Relaxed structures: BaIrF6

A uniaxial stress strained BaIrF6 along [11-20]. Positive strain is tensile. The atoms and the rest of the lattice relaxed, so that the only stress is the imposed one.

BaIrF6 (R-3m), spin-polarized, relaxed in r2SCAN (VASP):
{"group": "R-3m", "cell": {"a": 7.486, "c": 7.26}, "sites": [["Ba", "3a", 0, 0, 0], ["F", "18h", 0.0958, 0.5479, 0.3322], ["Ir", "3b", 0, 0, 0.5]]}

BaIrF6 (R-3m), spin-polarized, relaxed in PBEsol (GPAW):
{"group": "R-3m", "cell": {"a": 7.474, "c": 7.217}, "sites": [["Ba", "3a", 0, 0, 0], ["F", "18h", 0.0978, 0.5489, 0.3325], ["Ir", "3b", 0, 0, 0.5]]}

BaIrF6 (R-3m), -3% uniaxial strain along [11-20], spin-polarized, relaxed in r2SCAN (VASP):
{"group": "C2/m", "cell": {"a": 6.48, "b": 7.261, "c": 5.075, "beta": 102.68}, "sites": [["Ba", "2a", 0, 0, 0], ["F", "4i", 0.2165, 0, 0.5668], ["F", "8j", 0.106, 0.321, 0.7863], ["Ir", "2d", 0, 0.5, 0.5]]}

BaIrF6 (R-3m), -3% uniaxial strain along [11-20], spin-polarized, relaxed in PBEsol (GPAW):
{"group": "C2/m", "cell": {"a": 6.485, "b": 7.249, "c": 5.046, "beta": 103.18}, "sites": [["Ba", "2a", 0, 0, 0], ["F", "4i", 0.2175, 0, 0.5629], ["F", "8j", 0.1057, 0.3211, 0.7846], ["Ir", "2d", 0, 0.5, 0.5]]}

BaIrF6 (R-3m), -1.5% uniaxial strain along [11-20], spin-polarized, relaxed in r2SCAN (VASP):
{"group": "C2/m", "cell": {"a": 6.478, "b": 7.373, "c": 5.018, "beta": 102.57}, "sites": [["Ba", "2a", 0, 0, 0], ["F", "4i", 0.2163, 0, 0.57], ["F", "8j", 0.106, 0.3216, 0.7856], ["Ir", "2d", 0, 0.5, 0.5]]}

BaIrF6 (R-3m), +1.5% uniaxial strain along [11-20], spin-polarized, relaxed in r2SCAN (VASP):
{"group": "C2/m", "cell": {"a": 6.491, "b": 7.597, "c": 4.907, "beta": 102.47}, "sites": [["Ba", "2a", 0, 0, 0], ["F", "4i", 0.2152, 0, 0.5732], ["F", "8j", 0.107, 0.3228, 0.7833], ["Ir", "2d", 0, 0.5, 0.5]]}

BaIrF6 (R-3m), +1.5% uniaxial strain along [11-20], spin-polarized, relaxed in PBEsol (GPAW):
{"group": "C2/m", "cell": {"a": 6.454, "b": 7.586, "c": 4.901, "beta": 102.66}, "sites": [["Ba", "2a", 0, 0, 0], ["F", "4i", 0.2159, 0, 0.5721], ["F", "8j", 0.1077, 0.3246, 0.7829], ["Ir", "2d", 0, 0.5, 0.5]]}

BaIrF6 (R-3m), +3% uniaxial strain along [11-20], spin-polarized, relaxed in r2SCAN (VASP):
{"group": "C2/m", "cell": {"a": 6.48, "b": 7.71, "c": 4.88, "beta": 102.44}, "sites": [["Ba", "2a", 0, 0, 0], ["F", "4i", 0.2152, 0, 0.5753], ["F", "8j", 0.108, 0.3241, 0.7825], ["Ir", "2d", 0, 0.5, 0.5]]}

BaIrF6 (R-3m), +3% uniaxial strain along [11-20], spin-polarized, relaxed in PBEsol (GPAW):
{"group": "C2/m", "cell": {"a": 6.449, "b": 7.698, "c": 4.867, "beta": 102.66}, "sites": [["Ba", "2a", 0, 0, 0], ["F", "4i", 0.2158, 0, 0.5747], ["F", "8j", 0.1088, 0.3261, 0.7824], ["Ir", "2d", 0, 0.5, 0.5]]}

BaIrF6 (R-3m), +3% uniaxial strain along [11-20], other dimensions held, spin-polarized, relaxed in r2SCAN (VASP):
{"group": "C2/m", "cell": {"a": 6.489, "b": 7.71, "c": 4.953, "beta": 102.51}, "sites": [["Ba", "2a", 0, 0, 0], ["F", "4i", 0.2154, 0, 0.574], ["F", "8j", 0.107, 0.3248, 0.7811], ["Ir", "2d", 0, 0.5, 0.5]]}

BaIrF6 (R-3m), +3% uniaxial strain along [11-20], other dimensions held, spin-polarized, relaxed in PBEsol (GPAW):
{"group": "C2/m", "cell": {"a": 6.463, "b": 7.698, "c": 4.94, "beta": 102.74}, "sites": [["Ba", "2a", 0, 0, 0], ["F", "4i", 0.2162, 0, 0.5725], ["F", "8j", 0.1079, 0.3268, 0.7809], ["Ir", "2d", 0, 0.5, 0.5]]}
